BaPbP (P-6m2)

This crystal was built from SrInAs (P-6m2; itself made from BaSi2 by substitution) by replacing As by P, then replacing In by Pb, then replacing Sr by Ba.

Method
We optimised the atoms and lattice with plane-wave PBE in Quantum ESPRESSO, keeping the symmetry. For comparison we relaxed it with the machine-learned potential MACE-MPA-0 and AM05 (VASP).

Computing times, on virtual CPUs of a shared server
Method | k-points | One run
PBE (Quantum ESPRESSO) | 9×9×9 | 66 s on 1 CPU
AM05 (VASP) | 9×9×9 | not given
r2SCAN (VASP) | 9×9×9 | not given
MACE-MPA-0 | n/a | under 1 s on 1 CPU
One run is the wall time to compute the 3-atom cell from scratch, at fixed geometry with those k-points, plus any analysis of its bands, orbitals and charges, which differs between methods.

A machine-learned potential finds that this structure, once disturbed, distorts and gains at least 67 meV per atom. The density of states is a broadened average over interpolated bands, and can be 20% or more from the value at the Fermi level itself. The formation energy's elemental references include orthorhombic P. The Fermi velocity is from interpolated bands, which at times puts it 10 to 20% too low.

Properties
Property | PBE | MACE-MPA-0 | AM05
Formation energy (eV/atom) | −0.542 | −0.514 | −0.507
Volume per atom (Å³) | 32.72 | 31.97 | 31.44
Density of states at E_F (states/eV per atom) | 0.37 | n/a | 0.39
Highest phonon at Γ (cm⁻¹) | 189 | 150 | n/a
Mean Fermi velocity (10⁵ m/s) | 5.9 | n/a | 5.9

It has no band gap in PBE, and the states at the Fermi level are mainly Pb p and P p.

Stability
At 0 K, PBE finds no imaginary vibration at the zone centre, though MACE-MPA-0 finds it unstable, with imaginary vibration at the zone centre (down to 28i cm⁻¹).

Structure
The crystal is hexagonal (P-6m2). Its primitive cell in fractional coordinates:
a, b, c = 4.945, 4.945, 4.636 Å; α, β, γ = 90°, 90°, 120°
P 0.6667 0.3333 0.5
Ba 0 0 0
Pb 0.3333 0.6667 0.5